Orthorhombic Hf6Co4Si3Ge3 from first principles

Hf6Co4Si3Ge3 was modelled from Hf3Co2Si3 (Cmcm) by replacing 50% of the Si by Ge in an ordered pattern.

How was it computed?
Structure relaxed by r2SCAN in our DFT code. Relaxed separately: the hybrid HSE06 (our DFT code) and PBEsol (our DFT code).

Computing times, on virtual CPUs of a shared AMD EPYC server
Method | k-points | One run
r2SCAN (our DFT code) | 9×9×3 | 3.9 min on 2 CPUs
r2SCAN (VASP) | 9×9×3 | not given
PBEsol (our DFT code) | 9×9×3 | 2.4 min on 2 CPUs
r2SCAN (our DFT code, second run) | 9×9×3 | 2.2 min on 2 CPUs
HSE06 (our DFT code) | 9×9×3 | 2.8 min on 16 CPUs
One run is the wall time to compute the 16-atom cell from scratch, at fixed geometry with those k-points, plus any analysis of its bands, orbitals and charges, which differs between methods.

The properties listed below are for a state with no moment on Co. HSE06 tends to make a metal's bands too wide and its moments too large, so a GGA is often nearer to measurement. The density of states is a broadened average over interpolated bands, and can be 20% or more from the value at the Fermi level itself.

What does the calculation predict?
Formation energy (eV/atom): r2SCAN gives −0.717, HSE06 gives −0.643, PBEsol gives −0.814
Volume per atom (Å³): r2SCAN gives 15.37, HSE06 gives 15.37, PBEsol gives 15.15
Density of states within 0.4 eV of E_F (states/eV per atom): r2SCAN gives 0.68, HSE06 gives 0.46, PBEsol gives 0.73

It has no band gap in r2SCAN, and the states at the Fermi level are mainly Co d and Hf d. It has none in HSE06 either.

What is known of its stability?
At 0 K, the machine-learned potential SevenNet-0 finds no imaginary vibration in a supercell of 64 atoms. Its r2SCAN energy of mixing from Hf3Co2Si3 and Hf3Co2Ge3 in the Cmcm structure is +4 meV/atom.

Where are the atoms?
The crystal is orthorhombic (Amm2). Its primitive cell in extended XYZ format, in Å:
16
Lattice="1.9166 -4.9954 0 1.9166 4.9954 0 0 0 12.8393" pbc="T T T"
Si 1.917 3.351 3.21
Si 1.917 3.86 12.279
Si 1.917 3.86 6.98
Ge 1.917 -3.37 9.629
Ge 1.917 -3.921 0.554
Ge 1.917 -3.921 5.866
Co 1.917 -2.166 7.438
Co 1.917 2.271 5.35
Co 1.917 2.271 1.07
Co 1.917 -2.166 11.821
Hf 1.917 -3.621 3.21
Hf 1.917 3.649 9.629
Hf 1.917 -0.781 1.514
Hf 1.917 0.733 11.361
Hf 1.917 0.733 7.898
Hf 1.917 -0.781 4.906